Relaxed structures: BeZn6S4Te3

In BeZn6S4Te3, one Zn atom in 12 (site 3 of 6) was replaced by Cu or Cd. All runs used one cell of 28 atoms, in which the atoms and the lattice relaxed.

Cu substituting for Zn (site 3 of 6) in BeZn6S4Te3 (Cm), 1 in 12, spin-polarized, relaxed in r2SCAN:
28
Lattice="-1.1427 -3.9129 5.5549 1.1426 -3.9128 -5.5548 13.0791 1.9565 5.4843" pbc="T T T"
Cu 6.33 -1.957 -1.424
Te 2.149 -3.914 -1.198
Zn 10.495 -1.956 -0.703
S 6.234 -3.901 -0.226
Zn 14.09 -1.954 0.033
Zn 4.09 -3.949 0.589
S 10.2 -3.913 0.622
Zn 7.955 -3.953 1.333
Te 3.472 -5.869 2.233
Te 3.449 -1.956 2.154
Zn 11.693 -3.915 2.457
Zn 11.693 0.003 2.457
Be 1.115 -5.869 2.878
Be 1.097 -1.957 2.895
Te 7.503 -5.871 3.031
Te 7.585 -1.955 2.98
S 11.439 -1.956 3.779
Zn 5.208 -1.956 4.096
Te 1.005 -3.912 4.357
Zn 9.376 -1.956 4.884
S 5.091 -3.925 5.328
Zn 12.951 -1.959 5.589
Zn 2.946 -3.877 6.143
S 9.057 -3.912 6.176
Zn 6.812 -3.872 6.884
S 12.684 -3.913 6.924
S 12.686 0 6.922
S 10.294 -1.956 9.336

Cu substituting for Zn (site 3 of 6) in BeZn6S4Te3 (Cm), 1 in 12, spin-polarized, relaxed in PBEsol:
28
Lattice="-1.1367 -3.8704 5.5254 1.1365 -3.8702 -5.5254 12.9851 1.9356 5.4501" pbc="T T T"
Cu 6.275 -1.935 -1.416
Te 2.138 -3.871 -1.194
Zn 10.421 -1.934 -0.706
S 6.195 -3.849 -0.23
Zn 13.993 -1.932 0.029
Zn 4.066 -3.911 0.581
S 10.131 -3.87 0.615
Zn 7.906 -3.916 1.316
Te 3.414 -1.935 2.144
Te 3.441 -5.805 2.233
Zn 11.612 -3.873 2.439
Zn 11.612 0.003 2.439
Be 1.104 -5.805 2.862
Be 1.087 -1.936 2.877
Te 7.433 -5.805 3.021
Te 7.524 -1.935 2.963
S 11.361 -1.935 3.754
Zn 5.162 -1.935 4.072
Te 1 -3.87 4.332
Zn 9.309 -1.935 4.851
S 5.057 -3.89 5.296
Zn 12.86 -1.938 5.555
S 8.993 -3.87 6.141
Zn 2.928 -3.829 6.106
Zn 6.768 -3.824 6.842
S 12.589 -3.87 6.882
S 12.591 0 6.879
S 10.22 -1.935 9.282

Cd substituting for Zn (site 3 of 6) in BeZn6S4Te3 (Cm), 1 in 12, relaxed in r2SCAN:
28
Lattice="-1.1308 -4.018 5.5252 1.1308 -4.018 -5.5252 13.1945 2.0091 5.5068" pbc="T T T"
Cd 6.37 -2.01 -1.494
Te 2.125 -4.009 -1.221
Zn 10.657 -2.008 -0.586
S 6.259 -4.126 -0.096
Zn 14.204 -2.01 0.096
Zn 4.046 -4.011 0.607
S 10.312 -4.017 0.655
Zn 8.07 -4.018 1.414
Te 3.341 -6.028 2.05
Te 3.49 -2.008 2.153
Zn 11.808 -4.02 2.499
Zn 11.778 0.002 2.497
Be 1.038 -6.026 2.881
Be 1.112 -2.01 2.896
Te 7.801 -6.027 3.001
Te 7.655 -2.008 2.998
S 11.531 -2.008 3.793
Zn 5.263 -2.008 4.081
Te 1.009 -4.027 4.305
Zn 9.461 -2.009 4.899
S 5.128 -3.909 5.425
Zn 13.048 -2.008 5.61
Zn 2.921 -4.025 6.133
S 9.164 -4.019 6.174
Zn 6.929 -4.018 6.937
S 12.766 -4.018 6.911
S 12.816 0 6.929
S 10.442 -2.01 9.325

Cd substituting for Zn (site 3 of 6) in BeZn6S4Te3 (Cm), 1 in 12, relaxed in PBEsol:
28
Lattice="-1.123 -3.985 5.4861 1.1229 -3.9849 -5.4861 13.095 1.9926 5.4662" pbc="T T T"
Cd 6.316 -1.994 -1.49
Te 2.113 -3.976 -1.214
Zn 10.579 -1.992 -0.581
S 6.216 -4.088 -0.099
Zn 14.099 -1.994 0.1
Zn 4.021 -3.975 0.6
S 10.237 -3.984 0.649
Zn 8.013 -3.983 1.399
Te 3.305 -5.978 2.033
Te 3.452 -1.992 2.14
Zn 11.72 -3.987 2.484
Zn 11.69 0.002 2.482
Be 1.027 -5.977 2.863
Be 1.103 -1.993 2.878
Te 7.738 -5.978 2.979
Te 7.595 -1.992 2.978
S 11.449 -1.992 3.765
Zn 5.218 -1.991 4.049
Te 1.004 -3.994 4.273
Zn 9.391 -1.992 4.865
S 5.093 -3.882 5.383
Zn 12.951 -1.991 5.575
Zn 2.903 -3.995 6.087
S 9.096 -3.986 6.129
Zn 6.879 -3.987 6.883
S 12.666 -3.985 6.859
S 12.717 0 6.878
S 10.366 -1.993 9.257
